Relaxed structures: LiTaO3

In LiTaO3, a fraction x of the Li atoms was replaced by Ag. Every composition used one cell of 10 atoms with 2 of these sites, and the atoms and the lattice relaxed.

LiTaO3 (R3c), relaxed in vdW-DF-cx (VASP):
{"group": "R3c", "cell": {"a": 5.167, "c": 13.802}, "sites": [["Li", "6a", 0, 0, 0.4991], ["O", "18b", 0.0102, 0.3818, 0.0442], ["Ta", "6a", 0, 0, 0.2812]]}

LiTaO3 (R3c), relaxed in OFR2 (VASP):
{"group": "R3c", "cell": {"a": 5.141, "c": 13.774}, "sites": [["Li", "6a", 0, 0, 0.0002], ["O", "18b", 0.046, 0.344, 0.2892], ["Ta", "6a", 0, 0, 0.2194]]}

LiTaO3 (R3c), relaxed in B3LYP (VASP):
{"group": "R3c", "cell": {"a": 5.181, "c": 13.918}, "sites": [["Li", "6a", 0, 0, 0.0002], ["O", "18b", 0.0487, 0.3422, 0.2891], ["Ta", "6a", 0, 0, 0.2195]]}

LiAgTa2O6 (R3), relaxed in r2SCAN (our DFT code):
{"group": "R3", "cell": {"a": 5.373, "c": 13.855}, "sites": [["Ag", "3a", 0, 0, 0.9693], ["Li", "3a", 0, 0, 0.5095], ["O", "9b", 0.0638, 0.7296, 0.7941], ["O", "9b", 0.1035, 0.3429, 0.2907], ["Ta", "3a", 0, 0, 0.2177], ["Ta", "3a", 0, 0, 0.7232]]}

LiAgTa2O6 (R3), relaxed in vdW-DF-cx (VASP):
{"group": "R3", "cell": {"a": 5.361, "c": 13.857}, "sites": [["Ag", "3a", 0, 0, 0.9681], ["Li", "3a", 0, 0, 0.5035], ["O", "9b", 0.0573, 0.7226, 0.7953], ["O", "9b", 0.098, 0.342, 0.2926], ["Ta", "3a", 0, 0, 0.2166], ["Ta", "3a", 0, 0, 0.7223]]}

LiAgTa2O6 (R3), relaxed in r2SCAN+D3(BJ)-ATM (our DFT code):
{"group": "R3", "cell": {"a": 5.356, "c": 13.825}, "sites": [["Ag", "3a", 0, 0, 0.9692], ["Li", "3a", 0, 0, 0.5087], ["O", "9b", 0.0608, 0.7265, 0.7943], ["O", "9b", 0.1026, 0.343, 0.2909], ["Ta", "3a", 0, 0, 0.2174], ["Ta", "3a", 0, 0, 0.7232]]}

LiAgTa2O6 (R3), relaxed in OFR2 (VASP):
{"group": "R3", "cell": {"a": 5.346, "c": 13.863}, "sites": [["Ag", "3a", 0, 0, 0.0312], ["Li", "3a", 0, 0, 0.4915], ["O", "9b", 0.0015, 0.6111, 0.5389], ["O", "9b", 0.0101, 0.4322, 0.0421], ["Ta", "3a", 0, 0, 0.277], ["Ta", "3a", 0, 0, 0.7831]]}

LiAgTa2O6 (R3), relaxed in B3LYP (VASP):
{"group": "R3", "cell": {"a": 5.443, "c": 14.019}, "sites": [["Ag", "3a", 0, 0, 0.0293], ["Li", "3a", 0, 0, 0.485], ["O", "9b", 0.0001, 0.5925, 0.5399], ["O", "9b", 0.0098, 0.4413, 0.0442], ["Ta", "3a", 0, 0, 0.2769], ["Ta", "3a", 0, 0, 0.7822]]}

AgTaO3 (R-3c), relaxed in r2SCAN+D3(BJ)-ATM (our DFT code):
{"group": "R-3c", "cell": {"a": 5.511, "c": 13.738}, "sites": [["Ag", "6a", 0, 0, 0.25], ["O", "18e", 0, 0.4408, 0.75], ["Ta", "6b", 0, 0, 0]]}

AgTaO3 (R-3c), relaxed in B3LYP (VASP):
{"group": "R-3c", "cell": {"a": 5.588, "c": 13.891}, "sites": [["Ag", "6a", 0, 0, 0.25], ["O", "18e", 0, 0.4497, 0.75], ["Ta", "6b", 0, 0, 0]]}
